Relaxed structures: CuGaAl4O8

One point defect at a time was put into CuGaAl4O8: O vacancy (next to 3 Al and 1 Cu); O vacancy (next to 3 Al and 1 Ga); Li interstitial. The perfect cell has 28 atoms. Its lattice was held, and the atoms relaxed.

A neutral O vacancy (next to 3 Al and 1 Cu) in CuGaAl4O8 (F-43m), 28-atom cell, relaxed in LDA (VASP):
27
Lattice="4.0056 0 -4.0056 4.0056 0 4.0056 0 -8.0113 0" pbc="T T T"
Al 3.076 -7.067 -3.076
O 3.127 -0.933 -3.127
O 2.94 -5.109 -2.94
O 5.097 -2.95 -2.895
Cu 6.003 -6.039 -1.997
Cu 1.579 -1.619 -1.579
O 2.968 -6.909 -1.133
O 1.114 -5.121 -1.114
O 6.9 -2.95 -1.091
O 5.11 -1.1 -1.104
Al 1.038 -7.114 -1.038
Al 3.039 -4.952 -0.993
O 4.893 -4.856 -0.887
O 3.072 -3.072 -0.9
Al 4.952 -3.005 -0.946
Ga 0.024 -4.021 -0.024
Ga 4.013 -0.011 -0.008
O 0.932 -7.197 0.811
O 3.138 -4.893 0.868
O 4.905 -3.072 0.934
Al 0.981 -1.031 0.941
O 5.138 -6.909 1.038
Al 4.998 -4.952 0.966
Al 3.035 -3.047 0.97
O 2.918 -1.115 1.088
Al 3.065 -1.031 3.024
O 3.195 -7.197 3.073

A neutral O vacancy (next to 3 Al and 1 Ga) in CuGaAl4O8 (F-43m), 28-atom cell, relaxed in LDA (VASP):
27
Lattice="4.0056 0 -4.0056 4.0056 0 4.0056 0 -8.0113 0" pbc="T T T"
O 2.909 -5.121 -2.903
Cu 2.083 -1.986 -1.923
O 5.055 -1.135 -1.155
O 2.89 -6.939 -1.116
O 1.102 -5.121 -1.097
Al 3.029 -4.998 -0.976
O 4.891 -4.892 -0.852
Al 5.025 -3.058 -0.876
O 3.167 -3.134 -0.838
Ga 3.959 -0.021 -0.047
Ga 0.251 -3.876 0.251
O 0.845 -7.117 0.845
O 7.101 -0.879 0.847
Al 7.001 -7.016 0.925
O 3.153 -4.892 0.886
O 4.943 -3.12 0.937
Al 0.937 -0.912 0.937
Al 5.01 -4.99 1.004
Al 3.13 -3.058 1.019
O 2.851 -1.135 1.049
O 5.065 -6.954 1.059
Cu 1.938 -5.955 1.938
O 2.848 -2.903 2.848
Al 4.931 -7.016 2.995
Al 3.003 -0.989 3.003
O 3.073 -7.145 3.073
O 4.852 -0.879 3.096

A neutral Li interstitial in CuGaAl4O8 (F-43m), 28-atom cell, relaxed in LDA (VASP):
29
Lattice="4.0056 0 -4.0056 4.0056 0 4.0056 0 -8.0113 0" pbc="T T T"
O 3.201 -0.877 -3.159
Al 3.129 -7.008 -3.006
Cu 6.019 -5.963 -1.735
O 2.882 -6.844 -1.178
O 5.193 -1.198 -1.221
Al 2.982 -4.982 -1.062
Al 4.953 -3.059 -1.075
Al 1.037 -7.021 -1.024
O 4.807 -4.852 -0.941
O 3.082 -3.122 -0.937
O 0.924 -0.902 -0.897
Ga 4.725 -0.69 0.536
Li 3.03 -6.969 0.645
O 1 -7.107 0.845
O 3.081 -4.964 0.822
O 4.851 -3.171 0.818
Al 4.966 -5.005 0.903
Al 2.98 -3.101 0.922
Al 1.032 -0.979 0.939
O 6.915 -5.082 1.018
O 1.08 -2.967 1.019
O 5.096 -6.857 1.072
O 2.903 -1.15 1.086
Cu 6.016 -2.018 1.918
O 5.075 -5.071 2.842
O 2.918 -2.964 2.856
Al 3.086 -1.032 2.985
O 3.191 -7.173 3.094
Ga 3.991 -4.033 3.932
